Relaxed structures: Ag2SnS2Te

A uniaxial stress strained Ag2SnS2Te along [100]. Positive strain is tensile. Indices refer to the conventional cell of the ordered crystal (Cmc21). The atoms and the rest of the lattice relaxed, so that the only stress is the imposed one.

Ag2SnS2Te (Cmc21), relaxed in AM05 (SIESTA):
{"group": "Cmc2_1", "cell": {"a": 12.399, "b": 7.302, "c": 7.078}, "sites": [["Ag", "8b", 0.1844, 0.1528, 0.4981], ["S", "8b", 0.1683, 0.1608, 0.1453], ["Sn", "4a", 0, 0.3066, 0.0569], ["Te", "4a", 0, 0.3186, 0.6553]]}

Ag2SnS2Te (Cmc21), +0.5% uniaxial strain along [100], relaxed in HSE06 (VASP):
{"group": "Cmc2_1", "cell": {"a": 12.57, "b": 7.414, "c": 7.102}, "sites": [["Ag", "8b", 0.1816, 0.151, 0.5005], ["S", "8b", 0.1629, 0.1686, 0.1413], ["Sn", "4a", 0, 0.3099, 0.0557], ["Te", "4a", 0, 0.3276, 0.6597]]}

Ag2SnS2Te (Cmc21), +0.5% uniaxial strain along [100], relaxed in PBEsol (VASP):
{"group": "Cmc2_1", "cell": {"a": 12.349, "b": 7.278, "c": 7.006}, "sites": [["Ag", "8b", 0.1824, 0.1535, 0.4993], ["S", "8b", 0.1681, 0.1616, 0.1443], ["Sn", "4a", 0, 0.3057, 0.0572], ["Te", "4a", 0, 0.3207, 0.6545]]}

Ag2SnS2Te (Cmc21), +0.5% uniaxial strain along [100], relaxed in r2SCAN (VASP):
{"group": "Cmc2_1", "cell": {"a": 12.506, "b": 7.368, "c": 7.103}, "sites": [["Ag", "8b", 0.1832, 0.1504, 0.4992], ["S", "8b", 0.1645, 0.1668, 0.1433], ["Sn", "4a", 0, 0.3099, 0.0558], ["Te", "4a", 0, 0.3225, 0.6582]]}

Ag2SnS2Te (Cmc21), +0.5% uniaxial strain along [100], relaxed in AM05 (SIESTA):
{"group": "Cmc2_1", "cell": {"a": 12.462, "b": 7.286, "c": 7.067}, "sites": [["Ag", "8b", 0.1848, 0.1534, 0.4989], ["S", "8b", 0.1678, 0.1614, 0.1453], ["Sn", "4a", 0, 0.3067, 0.0564], ["Te", "4a", 0, 0.3175, 0.6542]]}

Ag2SnS2Te (Cmc21), +1% uniaxial strain along [100], relaxed in HSE06 (VASP):
{"group": "Cmc2_1", "cell": {"a": 12.633, "b": 7.399, "c": 7.093}, "sites": [["Ag", "8b", 0.182, 0.1515, 0.5011], ["S", "8b", 0.1624, 0.1692, 0.1412], ["Sn", "4a", 0, 0.31, 0.0554], ["Te", "4a", 0, 0.3265, 0.6588]]}

Ag2SnS2Te (Cmc21), +1% uniaxial strain along [100], relaxed in PBEsol (VASP):
{"group": "Cmc2_1", "cell": {"a": 12.411, "b": 7.263, "c": 6.996}, "sites": [["Ag", "8b", 0.1827, 0.1542, 0.5], ["S", "8b", 0.1677, 0.1621, 0.1443], ["Sn", "4a", 0, 0.3056, 0.0569], ["Te", "4a", 0, 0.3197, 0.6535]]}

Ag2SnS2Te (Cmc21), +1% uniaxial strain along [100], relaxed in r2SCAN (VASP):
{"group": "Cmc2_1", "cell": {"a": 12.568, "b": 7.352, "c": 7.094}, "sites": [["Ag", "8b", 0.1837, 0.151, 0.4999], ["S", "8b", 0.164, 0.1674, 0.1433], ["Sn", "4a", 0, 0.31, 0.0554], ["Te", "4a", 0, 0.3214, 0.6572]]}

Ag2SnS2Te (Cmc21), +1% uniaxial strain along [100], relaxed in AM05 (SIESTA):
{"group": "Cmc2_1", "cell": {"a": 12.524, "b": 7.269, "c": 7.058}, "sites": [["Ag", "8b", 0.1852, 0.1531, 0.4996], ["S", "8b", 0.1673, 0.1627, 0.1454], ["Sn", "4a", 0, 0.3074, 0.0559], ["Te", "4a", 0, 0.3157, 0.653]]}

Ag2SnS2Te (Cmc21), +1.5% uniaxial strain along [100], relaxed in HSE06 (VASP):
{"group": "Cmc2_1", "cell": {"a": 12.695, "b": 7.383, "c": 7.085}, "sites": [["Ag", "8b", 0.1824, 0.1521, 0.5018], ["S", "8b", 0.1619, 0.1699, 0.1412], ["Sn", "4a", 0, 0.3101, 0.0551], ["Te", "4a", 0, 0.3255, 0.6579]]}

Ag2SnS2Te (Cmc21), +1.5% uniaxial strain along [100], relaxed in PBEsol (VASP):
{"group": "Cmc2_1", "cell": {"a": 12.472, "b": 7.248, "c": 6.987}, "sites": [["Ag", "8b", 0.183, 0.1547, 0.5007], ["S", "8b", 0.1673, 0.1628, 0.1443], ["Sn", "4a", 0, 0.3057, 0.0565], ["Te", "4a", 0, 0.3186, 0.6525]]}

Ag2SnS2Te (Cmc21), +1.5% uniaxial strain along [100], relaxed in r2SCAN (VASP):
{"group": "Cmc2_1", "cell": {"a": 12.63, "b": 7.336, "c": 7.083}, "sites": [["Ag", "8b", 0.1842, 0.1517, 0.5007], ["S", "8b", 0.1635, 0.168, 0.1433], ["Sn", "4a", 0, 0.3101, 0.0549], ["Te", "4a", 0, 0.3204, 0.6562]]}

Ag2SnS2Te (Cmc21), +1.5% uniaxial strain along [100], relaxed in AM05 (SIESTA):
{"group": "Cmc2_1", "cell": {"a": 12.586, "b": 7.252, "c": 7.049}, "sites": [["Ag", "8b", 0.1857, 0.1533, 0.4996], ["S", "8b", 0.1668, 0.1636, 0.8544], ["Sn", "4a", 0, 0.3078, 0.9447], ["Te", "4a", 0, 0.3142, 0.3482]]}

Ag2SnS2Te (Cmc21), +1.5% uniaxial strain along [100], other dimensions held, relaxed in HSE06 (VASP):
{"group": "Cmc2_1", "cell": {"a": 12.695, "b": 7.429, "c": 7.111}, "sites": [["Ag", "8b", 0.1819, 0.1517, 0.5017], ["S", "8b", 0.1619, 0.1697, 0.1408], ["Sn", "4a", 0, 0.31, 0.0552], ["Te", "4a", 0, 0.3273, 0.6588]]}

Ag2SnS2Te (Cmc21), +1.5% uniaxial strain along [100], other dimensions held, relaxed in PBEsol (VASP):
{"group": "Cmc2_1", "cell": {"a": 12.472, "b": 7.293, "c": 7.016}, "sites": [["Ag", "8b", 0.1827, 0.1543, 0.5006], ["S", "8b", 0.1673, 0.1625, 0.144], ["Sn", "4a", 0, 0.3054, 0.0565], ["Te", "4a", 0, 0.3203, 0.6531]]}

Ag2SnS2Te (Cmc21), +1.5% uniaxial strain along [100], other dimensions held, relaxed in r2SCAN (VASP):
{"group": "Cmc2_1", "cell": {"a": 12.63, "b": 7.382, "c": 7.113}, "sites": [["Ag", "8b", 0.1837, 0.1515, 0.5005], ["S", "8b", 0.1636, 0.1676, 0.1429], ["Sn", "4a", 0, 0.3096, 0.0551], ["Te", "4a", 0, 0.3223, 0.6571]]}

Ag2SnS2Te (Cmc21), +1.5% uniaxial strain along [100], other dimensions held, relaxed in AM05 (SIESTA):
{"group": "Cmc2_1", "cell": {"a": 12.586, "b": 7.302, "c": 7.078}, "sites": [["Ag", "8b", 0.1851, 0.1536, 0.5003], ["S", "8b", 0.1669, 0.1627, 0.1451], ["Sn", "4a", 0, 0.3068, 0.0556], ["Te", "4a", 0, 0.3169, 0.6527]]}
